PbHg2ZnS4 (I-42m)

This crystal was modelled from CdHg2ZnS4 (I-42m) by replacing Cd by Pb.

Structure relaxed by HSE06 in our DFT code. Relaxed separately: r2SCAN (our DFT code) and r2SCAN+rVV10+SOC (our DFT code).

Computing times, on virtual CPUs of a shared Intel Xeon server
Method | k-points | One run
HSE06 (our DFT code) | 4×4×4 | 2.2 min on 2 CPUs
r2SCAN (our DFT code) | 6×6×6 | 2.2 min on 1 CPU
r2SCAN+rVV10+SOC (our DFT code) | 6×6×6 | 2.3 min on 2 CPUs
mBEEF (VASP) | 6×6×6 | not given
PBEsol0+SOC (our DFT code) | 3×3×3 | 4.2 min on 4 CPUs
One run is the wall time to compute the 8-atom cell from scratch, at fixed geometry with those k-points, plus any analysis of its bands, orbitals and charges, which differs between methods. Semilocal runs correct the energies, forces and stresses of HSE06 (our DFT code) and PBEsol0+SOC (our DFT code) for a coarse k-mesh, and a single run's time leaves them out.

The formation energy's elemental references include the S8 molecule.

The crystal is tetragonal (I-42m). Its primitive cell in POSCAR format:
PbHg2ZnS4
1.0
-3.0424 3.0424 5.6709
3.0424 -3.0424 5.6709
3.0424 3.0424 -5.6709
S Zn Pb Hg
4 1 1 2
Direct
0.1559 0.5894 0
0.4106 0.4106 0.5665
0.5894 0.1559 0
0.8441 0.8441 0.4335
0.5 0.5 0
0 0 0
0.25 0.75 0.5
0.75 0.25 0.5

Zn has 4 S at 2.36 Å; Hg has 4 S at 2.58 Å; Pb has 4 S at 2.83 Å.

Band gap (eV): HSE06 gives 1.41, r2SCAN gives 0.90, r2SCAN+rVV10+SOC gives 0.89
Formation energy (eV/atom): HSE06 gives −0.432, r2SCAN gives −0.453, r2SCAN+rVV10+SOC gives −0.457
Volume per atom (Å³): HSE06 gives 26.25, r2SCAN gives 26.05, r2SCAN+rVV10+SOC gives 25.43
Harmonic-mean electron mass (m_e): r2SCAN gives 0.324
Harmonic-mean hole mass (m_e): r2SCAN gives 0.72
Highest TO phonon at Γ (cm⁻¹): HSE06 gives 296, r2SCAN gives 298

In HSE06 the gap is indirect. The hybrid PBEsol0+SOC in our DFT code disagrees on the band gap, giving 2.04 eV. Local-orbital optB88-vdW in the program SIESTA disagrees on the formation energy, giving −0.668 eV/atom.

At 0 K, HSE06 finds no imaginary vibration at the zone centre, though local-orbital optB88-vdW in the program SIESTA finds a vibration that is very soft or unstable.